Orthorhombic Al5P3Sb2 from first principles

The starting structure is that of AlP (F-43m), with 2/5 of the P replaced by Sb in one ordered arrangement.

How was it computed?
HSE06: hybrid DFT (our DFT code), gave the structure
r2SCAN: meta-GGA DFT (our DFT code), relaxed for itself
PET-OMAD-S: machine-learned potential, relaxed for itself

Computing times, on virtual CPUs of a shared AMD EPYC server
Method | k-points | One run
HSE06 (our DFT code) | 6×6×6 | 69 s on 6 CPUs
HSE06 (VASP) | 6×6×6 | not given
r2SCAN (our DFT code) | 6×6×6 | 85 s on 1 CPU
OFR2 (VASP) | 6×6×6 | not given
r2SCAN+rVV10 (VASP) | 6×6×6 | not given
HISS (our DFT code) | 3×3×3 | 48 s on 1 CPU
PET-OMAD-S | n/a | under 1 s on 1 CPU
One run is the wall time to compute the 10-atom cell from scratch, at fixed geometry with those k-points, plus any analysis of its bands, orbitals and charges, which differs between methods.

Spin-orbit coupling is left out of the properties listed below, though the crystal holds Sb. The formation energy's elemental references include orthorhombic P.

Where are the atoms?
data_Al5P3Sb2
_symmetry_space_group_name_H-M 'Imm2'
_symmetry_Int_Tables_number 44
_cell_length_a 4.059
_cell_length_b 20.286
_cell_length_c 5.746
_cell_angle_alpha 90
_cell_angle_beta 90
_cell_angle_gamma 90
loop_
_atom_site_label
_atom_site_fract_x
_atom_site_fract_y
_atom_site_fract_z
Al1 0 0 0.0209
Al2 0 0.4001 0.9669
Al3 0 0.21 0.0222
P1 0.5 0 0.2463
P2 0 0.299 0.7511
Sb1 0 0.1045 0.7513

What is known of its stability?
At 0 K, PBEsol in our DFT code finds no imaginary vibration at the zone centre.

What does the calculation predict?
Property | Method and value
Band gap (eV) | HSE06 gives 1.34, r2SCAN gives 1.06
Formation energy (eV/atom) | HSE06 gives −0.501, r2SCAN gives −0.500, PET-OMAD-S gives −0.347
Volume per atom (Å³) | HSE06 gives 23.66, r2SCAN gives 23.73, PET-OMAD-S gives 23.49
Bulk modulus (GPa) | PET-OMAD-S gives 68

In HSE06 the gap is direct; the valence edge is mainly Sb p; the conduction edge is mainly Al p and P s. Local-orbital PBEsol in the program PySCF disagrees on the band gap, giving 0.62 eV. PBEsol in our DFT code disagrees on the band gap, giving 0.65 eV.